Relaxed structures: Ni3Fe

Biaxial strain was applied to Ni3Fe in the (001) plane. Positive strain is tensile. The atoms and the rest of the lattice relaxed, so that the only stress is the imposed one.

Ni3Fe (Pm-3m), spin-polarized, relaxed in WC (GPAW):
{"group": "Pm-3m", "cell": {"a": 3.501}, "sites": [["Fe", "1a", 0, 0, 0], ["Ni", "3c", 0, 0.5, 0.5]]}

Ni3Fe (Pm-3m), spin-polarized, relaxed in LAK (VASP):
{"group": "Pm-3m", "cell": {"a": 3.581}, "sites": [["Fe", "1a", 0, 0, 0], ["Ni", "3c", 0, 0.5, 0.5]]}

Ni3Fe (Pm-3m), +1% biaxial strain in the (001) plane, spin-polarized, relaxed in PBEsol (VASP):
{"group": "P4/mmm", "cell": {"a": 3.522, "c": 3.447}, "sites": [["Fe", "1a", 0, 0, 0], ["Ni", "1c", 0.5, 0.5, 0], ["Ni", "2e", 0, 0.5, 0.5]]}

Ni3Fe (Pm-3m), +1% biaxial strain in the (001) plane, spin-polarized, relaxed in LAK (VASP):
{"group": "P4/mmm", "cell": {"a": 3.617, "c": 3.539}, "sites": [["Fe", "1a", 0, 0, 0], ["Ni", "1c", 0.5, 0.5, 0], ["Ni", "2e", 0, 0.5, 0.5]]}

Ni3Fe (Pm-3m), +2% biaxial strain in the (001) plane, spin-polarized, relaxed in PBEsol (VASP):
{"group": "P4/mmm", "cell": {"a": 3.556, "c": 3.406}, "sites": [["Fe", "1a", 0, 0, 0], ["Ni", "1c", 0.5, 0.5, 0], ["Ni", "2e", 0, 0.5, 0.5]]}

Ni3Fe (Pm-3m), +2% biaxial strain in the (001) plane, spin-polarized, relaxed in LAK (VASP):
{"group": "P4/mmm", "cell": {"a": 3.653, "c": 3.504}, "sites": [["Fe", "1a", 0, 0, 0], ["Ni", "1c", 0.5, 0.5, 0], ["Ni", "2e", 0, 0.5, 0.5]]}

Ni3Fe (Pm-3m), +3% biaxial strain in the (001) plane, spin-polarized, relaxed in PBEsol (VASP):
{"group": "P4/mmm", "cell": {"a": 3.591, "c": 3.364}, "sites": [["Fe", "1a", 0, 0, 0], ["Ni", "1c", 0.5, 0.5, 0], ["Ni", "2e", 0, 0.5, 0.5]]}

Ni3Fe (Pm-3m), +3% biaxial strain in the (001) plane, spin-polarized, relaxed in LAK (VASP):
{"group": "P4/mmm", "cell": {"a": 3.689, "c": 3.461}, "sites": [["Fe", "1a", 0, 0, 0], ["Ni", "1c", 0.5, 0.5, 0], ["Ni", "2e", 0, 0.5, 0.5]]}

Ni3Fe (Pm-3m), +3% biaxial strain in the (001) plane, other dimensions held, spin-polarized, relaxed in PBEsol (VASP):
{"group": "P4/mmm", "cell": {"a": 3.591, "c": 3.487}, "sites": [["Fe", "1a", 0, 0, 0], ["Ni", "1c", 0.5, 0.5, 0], ["Ni", "2e", 0, 0.5, 0.5]]}

Ni3Fe (Pm-3m), +3% biaxial strain in the (001) plane, other dimensions held, spin-polarized, relaxed in LAK (VASP):
{"group": "P4/mmm", "cell": {"a": 3.689, "c": 3.581}, "sites": [["Fe", "1a", 0, 0, 0], ["Ni", "1c", 0.5, 0.5, 0], ["Ni", "2e", 0, 0.5, 0.5]]}
